Tetragonal Hf5Zn2Al from first principles

This crystal was built from Ti5Zn2Al (I4/mmm) by replacing Ti by Hf.

The geometry is from r2SCAN (our DFT code, 500 eV cutoff) under symmetry constraints. Single-point runs followed with RPA@r2SCAN (VASP). Values from the hybrid HSE06 (our DFT code) and PBEsol (our DFT code) follow a separate relaxation.

Computing times, on virtual CPUs of a shared AMD EPYC server
Method | k-points | One run
r2SCAN (our DFT code) | 9×9×9 | 1.9 min on 1 CPU
PBEsol (our DFT code) | 9×9×9 | 54 s on 1 CPU
r2SCAN+SOC (our DFT code) | 9×9×9 | 2.2 min on 8 CPUs
HSE06 (our DFT code) | 7×7×7 | 58 s on 12 CPUs
RPA@r2SCAN (VASP) | n/a | not given
One run is the wall time to compute the 8-atom cell from scratch, at fixed geometry with those k-points, plus any analysis of its bands, orbitals and charges, which differs between methods. The RPA's time for a cell covers about twenty starts of its program, on the primitive cell and several k-meshes, which count as one run.

The RPA's numerical error is about 5 meV per atom in a crystal with a clear gap and 15 in one without, or at times three times that, so it doesn't resolve smaller differences. HSE06 tends to make a metal's bands too wide and its moments too large, so a GGA is often nearer to measurement. The density of states is a broadened average over interpolated bands, and can be 20% or more from the value at the Fermi level itself.

Formation energy (eV/atom): r2SCAN gives −0.219, HSE06 gives −0.176, PBEsol gives −0.222, RPA@r2SCAN gives −0.172
Volume per atom (Å³): r2SCAN gives 18.99, HSE06 gives 19.40, PBEsol gives 18.53
Bulk modulus (GPa): r2SCAN gives 113, HSE06 gives 106, PBEsol gives 117
Density of states at E_F (states/eV per atom): r2SCAN gives 0.83, HSE06 gives 0.69, PBEsol gives 0.82
Shear modulus (GPa): r2SCAN gives 51, HSE06 gives 51, PBEsol gives 50
Debye temperature from elasticity (K): r2SCAN gives 262, HSE06 gives 265, PBEsol gives 260
Highest phonon at Γ (cm⁻¹): HSE06 gives 249, PBEsol gives 260

It has no band gap in r2SCAN, and the states at the Fermi level are mainly Hf d. It has none in HSE06 either.

At 0 K, PBEsol finds no imaginary vibration at the zone centre.

The crystal is tetragonal (I4/mmm). Its primitive cell in extended XYZ format, in Å:
8
Lattice="0 -4.3145 0 -4.3145 0 0 2.1572 -2.1572 -8.1626" pbc="T T T"
Al -2.157 -2.157 0
Hf 0 0 0
Hf -2.157 -4.314 -6.013
Hf 0 -2.157 -2.15
Hf 0 -2.157 -6.013
Hf -2.157 -4.315 -2.15
Zn -2.157 -2.157 -4.076
Zn 0 -4.315 -4.087